Relaxed structures: Ge

In pure Ge, one Ge atom in 32 was replaced by Li, Cd or Bi. All runs used one cell of 32 atoms, in which the atoms and the lattice relaxed.

Ge (Fd-3m), relaxed in N12 (VASP):
{"group": "Fd-3m", "origin": 2, "cell": {"a": 5.677}, "sites": [["Ge", "8a", 0.125, 0.125, 0.125]]}

Ge (Fd-3m), relaxed in optB88-vdW (VASP):
{"group": "Fd-3m", "origin": 2, "cell": {"a": 5.799}, "sites": [["Ge", "8a", 0.125, 0.125, 0.125]]}

Ge (Fd-3m), relaxed in r2SCAN+D3(BJ)+SOC (our DFT code):
{"group": "Fd-3m", "origin": 2, "cell": {"a": 5.65}, "sites": [["Ge", "8a", 0.125, 0.125, 0.125]]}

Li substituting for Ge in Ge (Fd-3m), 1 in 32, relaxed in r2SCAN (our DFT code):
{"group": "I-43m", "cell": {"a": 11.366}, "sites": [["Ge", "6b", 0, 0, 0.5], ["Ge", "8c", 0.125, 0.125, 0.125], ["Ge", "24g", 0.0017, 0.2499, 0.2499], ["Ge", "24g", 0.1241, 0.1241, 0.6264], ["Li", "2a", 0, 0, 0]]}

Li substituting for Ge in Ge (Fd-3m), 1 in 32, relaxed in PBEsol (our DFT code):
{"group": "I-43m", "cell": {"a": 11.357}, "sites": [["Ge", "6b", 0, 0, 0.5], ["Ge", "8c", 0.1237, 0.1237, 0.1237], ["Ge", "24g", 0.0021, 0.2498, 0.2498], ["Ge", "24g", 0.1241, 0.1241, 0.6266], ["Li", "2a", 0, 0, 0]]}

Li substituting for Ge in Ge (Fd-3m), 1 in 32, relaxed in N12 (VASP):
{"group": "I-43m", "cell": {"a": 11.367}, "sites": [["Ge", "6b", 0, 0, 0.5], ["Ge", "8c", 0.1249, 0.1249, 0.1249], ["Ge", "24g", 0.002, 0.25, 0.25], ["Ge", "24g", 0.124, 0.124, 0.6267], ["Li", "2a", 0, 0, 0]]}

Li substituting for Ge in Ge (Fd-3m), 1 in 32, relaxed in HSE06 (our DFT code):
{"group": "I-43m", "cell": {"a": 11.394}, "sites": [["Ge", "6b", 0, 0, 0.5], ["Ge", "8c", 0.1262, 0.1262, 0.1262], ["Ge", "24g", 0.0009, 0.25, 0.25], ["Ge", "24g", 0.1241, 0.1241, 0.6262], ["Li", "2a", 0, 0, 0]]}

Cd substituting for Ge in Ge (Fd-3m), 1 in 32, relaxed in r2SCAN (our DFT code):
{"group": "I-43m", "cell": {"a": 11.404}, "sites": [["Cd", "2a", 0, 0, 0], ["Ge", "6b", 0, 0, 0.5], ["Ge", "8c", 0.1299, 0.1299, 0.1299], ["Ge", "24g", 0.0015, 0.2513, 0.2513], ["Ge", "24g", 0.1235, 0.1235, 0.6259]]}

Cd substituting for Ge in Ge (Fd-3m), 1 in 32, relaxed in PBEsol (our DFT code):
{"group": "I-43m", "cell": {"a": 11.4}, "sites": [["Cd", "2a", 0, 0, 0], ["Ge", "6b", 0, 0, 0.5], ["Ge", "8c", 0.1293, 0.1293, 0.1293], ["Ge", "24g", 0.0015, 0.2513, 0.2513], ["Ge", "24g", 0.1236, 0.1236, 0.626]]}

Cd substituting for Ge in Ge (Fd-3m), 1 in 32, relaxed in N12 (VASP):
{"group": "I-43m", "cell": {"a": 11.411}, "sites": [["Cd", "2a", 0, 0, 0], ["Ge", "6b", 0, 0, 0.5], ["Ge", "8c", 0.1302, 0.1302, 0.1302], ["Ge", "24g", 0.0014, 0.2515, 0.2515], ["Ge", "24g", 0.1234, 0.1234, 0.626]]}

Cd substituting for Ge in Ge (Fd-3m), 1 in 32, relaxed in HSE06 (our DFT code):
{"group": "I-43m", "cell": {"a": 11.429}, "sites": [["Cd", "2a", 0, 0, 0], ["Ge", "6b", 0, 0, 0.5], ["Ge", "8c", 0.1301, 0.1301, 0.1301], ["Ge", "24g", 0.0013, 0.2514, 0.2514], ["Ge", "24g", 0.1235, 0.1235, 0.6259]]}

Bi substituting for Ge in Ge (Fd-3m), 1 in 32, relaxed in r2SCAN (our DFT code):
{"group": "I-43m", "cell": {"a": 11.467}, "sites": [["Bi", "2a", 0, 0, 0], ["Ge", "6b", 0, 0, 0.5], ["Ge", "8c", 0.137, 0.137, 0.137], ["Ge", "24g", 0.0009, 0.253, 0.747], ["Ge", "24g", 0.1235, 0.1235, 0.6246]]}

Bi substituting for Ge in Ge (Fd-3m), 1 in 32, relaxed in PBEsol (our DFT code):
{"group": "I-43m", "cell": {"a": 11.462}, "sites": [["Bi", "2a", 0, 0, 0], ["Ge", "6b", 0, 0, 0.5], ["Ge", "8c", 0.137, 0.137, 0.137], ["Ge", "24g", 0.0012, 0.253, 0.747], ["Ge", "24g", 0.1236, 0.1236, 0.6246]]}

Bi substituting for Ge in Ge (Fd-3m), 1 in 32, relaxed in N12 (VASP):
{"group": "I-43m", "cell": {"a": 11.477}, "sites": [["Bi", "2a", 0, 0, 0], ["Ge", "6b", 0, 0, 0.5], ["Ge", "8c", 0.1369, 0.1369, 0.1369], ["Ge", "24g", 0.001, 0.2531, 0.7469], ["Ge", "24g", 0.1235, 0.1235, 0.6246]]}

Bi substituting for Ge in Ge (Fd-3m), 1 in 32, relaxed in optB88-vdW (VASP):
{"group": "I-43m", "cell": {"a": 11.717}, "sites": [["Bi", "2a", 0, 0, 0], ["Ge", "6b", 0, 0, 0.5], ["Ge", "8c", 0.1365, 0.1365, 0.1365], ["Ge", "24g", 0.0012, 0.253, 0.747], ["Ge", "24g", 0.1236, 0.1236, 0.6245]]}

Bi substituting for Ge in Ge (Fd-3m), 1 in 32, relaxed in r2SCAN+D3(BJ)+SOC (our DFT code):
{"group": "I-43m", "cell": {"a": 11.414}, "sites": [["Bi", "2a", 0, 0, 0], ["Ge", "6b", 0, 0, 0.5], ["Ge", "8c", 0.1372, 0.1372, 0.1372], ["Ge", "24g", 0.001, 0.253, 0.747], ["Ge", "24g", 0.1236, 0.1236, 0.6246]]}
